Relaxed structures: Na2SeO3

One point defect at a time was put into Na2SeO3: Na vacancy (site 1 of 3); Na vacancy (site 2 of 3); Se vacancy. The perfect cell has 36 atoms. Its lattice was held, and the atoms relaxed.

Na2SeO3 (P321), relaxed in PBEsol (VASP):
{"group": "P321", "cell": {"a": 5.592, "c": 6.324}, "sites": [["Na", "1a", 0, 0, 0], ["Na", "1b", 0, 0, 0.5], ["Na", "2d", "1/3", "2/3", 0.6269], ["O", "6g", 0.0925, 0.3661, 0.2643], ["Se", "2d", "1/3", "2/3", 0.1455]]}

A neutral Na vacancy (site 1 of 3) in Na2SeO3 (P321), 36-atom cell, spin-polarized, relaxed in PBEsol (VASP):
{"group": "R3", "cell": {"a": 9.685, "c": 18.973}, "sites": [["Na", "3a", 0, 0, 0.1687], ["Na", "3a", 0, 0, 0.3387], ["Na", "3a", 0, 0, 0.5015], ["Na", "3a", 0, 0, 0.6609], ["Na", "3a", 0, 0, 0.8278], ["Na", "9b", 0.0064, 0.6835, 0.4529], ["Na", "9b", 0.0167, 0.3363, 0.8821], ["O", "9b", 0.1635, 0.7303, 0.557], ["O", "9b", 0.1697, 0.4275, 0.7773], ["O", "9b", 0.1751, 0.4541, 0.0886], ["O", "9b", 0.1801, 0.7215, 0.9246], ["O", "9b", 0.1908, 0.4543, 0.4068], ["O", "9b", 0.1928, 0.7442, 0.2449], ["Se", "9b", 0.005, 0.6592, 0.2798], ["Se", "9b", 0.0129, 0.3399, 0.7202]]}

A neutral Na vacancy (site 2 of 3) in Na2SeO3 (P321), 36-atom cell, spin-polarized, relaxed in PBEsol (VASP):
{"group": "R3", "cell": {"a": 9.685, "c": 18.973}, "sites": [["Na", "3a", 0, 0, 0.1247], ["Na", "3a", 0, 0, 0.4567], ["Na", "9b", 0.0047, 0.3236, 0.8324], ["Na", "9b", 0.0058, 0.6686, 0.2068], ["Na", "9b", 0.0073, 0.3399, 0.3349], ["O", "9b", 0.166, 0.7944, 0.4242], ["O", "9b", 0.1796, 0.7793, 0.7533], ["O", "9b", 0.18, 0.0574, 0.5786], ["O", "9b", 0.1815, 0.0644, 0.2442], ["O", "9b", 0.1861, 0.07, 0.9163], ["O", "9b", 0.1907, 0.8023, 0.0857], ["Se", "3a", 0, 0, 0.2835], ["Se", "3a", 0, 0, 0.6186], ["Se", "3a", 0, 0, 0.9496], ["Se", "9b", 0.0095, 0.6735, 0.049]]}

A neutral Se vacancy in Na2SeO3 (P321), 36-atom cell, spin-polarized, relaxed in PBEsol (VASP):
{"group": "R3", "cell": {"a": 9.685, "c": 18.973}, "sites": [["Na", "3a", 0, 0, 0.1232], ["Na", "3a", 0, 0, 0.4593], ["Na", "3a", 0, 0, 0.7919], ["Na", "9b", 0.0053, 0.7126, 0.879], ["Na", "9b", 0.0057, 0.337, 0.1646], ["Na", "9b", 0.0233, 0.3554, 0.6665], ["O", "9b", 0.0056, 0.1153, 0.907], ["O", "9b", 0.0679, 0.1832, 0.5785], ["O", "9b", 0.178, 0.784, 0.7569], ["O", "9b", 0.1785, 0.0473, 0.2461], ["O", "9b", 0.1819, 0.784, 0.0892], ["O", "9b", 0.1837, 0.7873, 0.4197], ["Se", "3a", 0, 0, 0.2855], ["Se", "3a", 0, 0, 0.6178], ["Se", "9b", 0.0015, 0.6668, 0.0495]]}
